Crystal record: Mg2BeHgZn2Te4S2 (P1)

This crystal was derived from MgHgZnTe3 (Imm2; itself made from ZnTe by substitution) by replacing 50% of the Hg by Be in an ordered pattern, then replacing 33.3% of the Te by S in an ordered pattern.

Method
r2SCAN: meta-GGA DFT (our DFT code), gave the structure
HSE06: hybrid DFT (VASP), at the r2SCAN geometry
PBEsol: plane-wave DFT (our DFT code), relaxed for itself

Computing times, on virtual CPUs of a shared AMD EPYC server
Method | k-points | One run
r2SCAN (our DFT code) | 4×4×4 | 2.8 min on 1 CPU
PBEsol (our DFT code) | 4×4×4 | 98 s on 1 CPU
HSE06 (VASP) | 3×3×3 | not given
One run is the wall time to compute the 12-atom cell from scratch, at fixed geometry with those k-points, plus any analysis of its bands, orbitals and charges, which differs between methods. Semilocal runs correct the energies, forces and stresses of HSE06 (VASP) for a coarse k-mesh, and a single run's time leaves them out.

Spin-orbit coupling is left out of the properties listed below, though the crystal holds Hg and Te. The formation energy's elemental references include the S8 molecule. The HSE06 k-mesh is coarse, which can put its gap about 0.05 eV off.

Structure
The crystal is triclinic (P1). Its primitive cell in POSCAR format:
Mg2BeHgZn2Te4S2
1.0
0.0014 0.0262 -6.0163
5.9904 0.0437 0.0102
-3.061 -8.873 0.0342
Mg Zn Te S Be Hg
2 2 4 2 1 1
Direct
0.5075 0.3021 0.6721
0.0074 0.8762 0.6649
0.0267 0.1571 0.3433
0.4728 0.6867 0.3373
0.7427 0.4998 0.4938
0.7734 0.8064 0.1703
0.2201 0.3505 0.1606
0.2189 0.6428 0.838
0.2591 0.0023 0.4965
0.7795 0.1955 0.8376
0.9699 0.4712 0.9859
0.5219 0.0094 0.9997

Properties
Property | r2SCAN | HSE06 | PBEsol
Band gap (eV) | 1.63 | 2.06 | 1.18
Formation energy (eV/atom) | −0.773 | n/a | −0.618
Volume per atom (Å³) | 26.58 | n/a | 26.01
Mean static permittivity | 10.6 | n/a | n/a

In r2SCAN the gap is direct in this ordered cell; the valence edge is mainly Te p.

Stability
At 0 K, r2SCAN finds no imaginary vibration at the zone centre. Its r2SCAN energy of mixing from Mg2BeHgZn2Te6 and Mg2BeHgZn2S6 in the C2 structure is +14 meV/atom.